Relaxed structures: MgAl2Se4

One point defect at a time was put into MgAl2Se4: Mg vacancy; Al vacancy (site 1 of 2); Al interstitial. The perfect cell has 35 atoms. Its lattice was held, and the atoms relaxed.

A neutral Mg vacancy in MgAl2Se4 (I-4), 35-atom cell, spin-polarized, relaxed in r2SCAN:
{"group": "I-4", "cell": {"a": 12.902, "c": 10.749}, "sites": [["Al", "2b", 0, 0, 0.5], ["Al", "2d", 0, 0.5, 0.75], ["Al", "8g", 0.0968, 0.8016, 0.2464], ["Al", "8g", 0.1013, 0.3004, 0.0011], ["Mg", "8g", 0.0996, 0.2993, 0.5019], ["Se", "8g", 0.0408, 0.6525, 0.8673], ["Se", "8g", 0.0469, 0.1408, 0.6348], ["Se", "8g", 0.05, 0.1524, 0.1206], ["Se", "8g", 0.0571, 0.6489, 0.3658], ["Se", "8g", 0.2434, 0.2521, 0.8657]]}

A neutral Mg vacancy in MgAl2Se4 (I-4), 35-atom cell, spin-polarized, relaxed in PBEsol:
{"group": "I-4", "cell": {"a": 12.807, "c": 10.657}, "sites": [["Al", "2b", 0, 0, 0.5], ["Al", "2c", 0, 0.5, 0.25], ["Al", "8g", 0.097, 0.3025, 0.9947], ["Al", "8g", 0.102, 0.7999, 0.7518], ["Mg", "8g", 0.0993, 0.7992, 0.2516], ["Se", "8g", 0.0416, 0.1556, 0.6152], ["Se", "8g", 0.0429, 0.6421, 0.3881], ["Se", "8g", 0.0507, 0.6482, 0.8681], ["Se", "8g", 0.0564, 0.1463, 0.1116], ["Se", "8g", 0.2437, 0.2449, 0.3878]]}

A neutral Al vacancy (site 1 of 2) in MgAl2Se4 (I-4), 35-atom cell, spin-polarized, relaxed in r2SCAN:
34
Lattice="-8.655 -2.885 5.3746 8.655 2.885 5.3746 -2.885 8.655 5.3746" pbc="T T T"
Al -2.827 -0.131 2.812
Se -1.365 4.526 4.023
Se -4.323 1.27 4.093
Se 1.05 1.799 4.168
Al -5.817 -0.033 5.447
Mg -2.761 2.874 5.377
Mg 8.6 2.876 5.352
Mg 2.935 3.052 5.476
Al -0.014 5.881 5.473
Se -0.535 1.415 6.057
Se -4.444 4.372 6.748
Se -7.19 1.356 6.836
Se 7.098 4.345 6.843
Se 1.472 4.63 6.921
Se -1.495 7.169 6.91
Se -4.616 -1.411 6.99
Al 0.202 2.884 7.927
Al -5.827 2.922 8.068
Al -0.286 8.702 8.311
Se -4.252 1.531 9.248
Se -1.503 4.051 9.174
Se 1.557 1.473 9.31
Se -7.33 4.305 9.348
Se 4.213 10.015 9.26
Se -4.251 7.085 9.379
Se 1.347 7.362 9.412
Al -2.886 2.825 10.743
Mg -0.111 5.643 10.718
Al 2.849 8.689 10.743
Mg -5.822 5.766 10.893
Se -1.781 7.139 11.873
Se -4.259 4.141 12.222
Se 1.502 10.041 12.191
Al -2.893 5.75 13.385

A neutral Al vacancy (site 1 of 2) in MgAl2Se4 (I-4), 35-atom cell, spin-polarized, relaxed in PBEsol:
34
Lattice="-8.591 -2.8637 5.3285 8.591 2.8637 5.3285 -2.8637 8.591 5.3285" pbc="T T T"
Al -2.781 -0.125 2.815
Se -1.326 4.478 3.945
Se -4.318 1.293 4.035
Se 1.023 1.829 4.087
Mg -2.733 2.862 5.344
Mg 8.538 2.852 5.308
Al -5.773 -0.044 5.399
Mg 2.926 3.025 5.432
Al -0.012 5.845 5.428
Se -0.527 1.39 5.98
Se -4.374 4.378 6.734
Se -7.166 1.304 6.823
Se 7.086 4.346 6.822
Se 4.321 6.924 6.828
Se 1.495 4.625 6.887
Se -1.521 7.077 6.886
Se -4.56 -1.39 6.96
Al 0.202 2.861 7.847
Al -5.778 2.897 8.008
Al -0.308 8.646 8.26
Se -4.182 1.48 9.135
Se -1.516 4.043 9.064
Se 4.149 9.976 9.148
Se 1.575 1.423 9.194
Se -7.303 4.311 9.235
Se -4.155 7.019 9.317
Se 1.354 7.287 9.316
Mg -0.116 5.594 10.638
Al -2.863 2.8 10.655
Al 2.83 8.631 10.659
Mg -5.773 5.718 10.807
Se -1.847 7.108 11.685
Se 1.476 9.944 12.136
Al -2.889 5.71 13.251

A neutral Al interstitial in MgAl2Se4 (I-4), 35-atom cell, spin-polarized, relaxed in r2SCAN:
36
Lattice="-8.655 -2.885 5.3746 8.655 2.885 5.3746 -2.885 8.655 5.3746" pbc="T T T"
Al -2.897 0.063 2.697
Al 0.34 3.347 3.559
Se 1.712 1.139 3.962
Se -1.782 4.678 3.998
Se -4.398 1.342 4.056
Al 0.397 5.412 5.235
Al 0.023 0.058 5.311
Al -5.738 -0.12 5.402
Mg -2.943 2.919 5.438
Mg 2.784 3.083 5.43
Mg -2.815 8.514 5.523
Se -1.25 1.487 6.748
Se -1.108 6.96 6.694
Se -4.295 -1.396 6.806
Se -7.118 1.391 6.798
Se 4.364 1.47 6.825
Se 7.138 4.456 6.813
Se -4.405 4.474 6.862
Se 1.552 4.482 7.196
Al 0.247 8.414 7.948
Al -5.764 2.965 8.131
Al 0.087 2.905 8.166
Se -7.334 4.322 9.243
Se -4.174 7.367 9.216
Se -4.241 1.556 9.313
Se -1.513 4.261 9.332
Se 1.5 1.431 9.421
Se 1.695 7.201 9.42
Se 4.107 10.207 9.366
Mg -5.758 5.834 10.557
Al -2.894 2.929 10.746
Mg -0.057 5.836 10.734
Al 2.87 8.742 10.818
Se -4.357 4.31 12.078
Se -1.599 7.335 12.168
Al -3.165 5.956 13.341

A neutral Al interstitial in MgAl2Se4 (I-4), 35-atom cell, spin-polarized, relaxed in PBEsol:
36
Lattice="-8.591 -2.8637 5.3285 8.591 2.8637 5.3285 -2.8637 8.591 5.3285" pbc="T T T"
Al -2.855 0.087 2.691
Al 0.297 3.242 3.515
Se 1.734 1.132 3.889
Se -1.779 4.648 3.929
Se -4.396 1.378 3.994
Al 0.017 0.089 5.248
Al 0.365 5.348 5.191
Al -5.684 -0.137 5.344
Mg -2.924 2.908 5.414
Mg 2.762 3.063 5.394
Mg -2.792 8.456 5.511
Se -4.195 -1.37 6.747
Se -7.094 1.34 6.738
Se -1.282 1.441 6.738
Se -1.11 6.864 6.662
Se 4.311 1.454 6.817
Se 7.151 4.503 6.821
Se -4.349 4.469 6.866
Se 1.557 4.479 7.161
Al 0.313 8.317 7.852
Al -5.738 2.915 8.07
Al 0.084 2.882 8.11
Se -7.351 4.281 9.118
Se -4.084 7.29 9.076
Se -4.179 1.503 9.215
Se -1.538 4.271 9.214
Se 1.517 1.371 9.305
Se 1.748 7.1 9.339
Se 4.031 10.197 9.292
Mg -5.717 5.779 10.392
Mg -0.068 5.806 10.645
Al -2.87 2.92 10.66
Al 2.853 8.687 10.752
Se -4.38 4.261 11.984
Se -1.576 7.327 12.087
Al -3.193 5.955 13.206
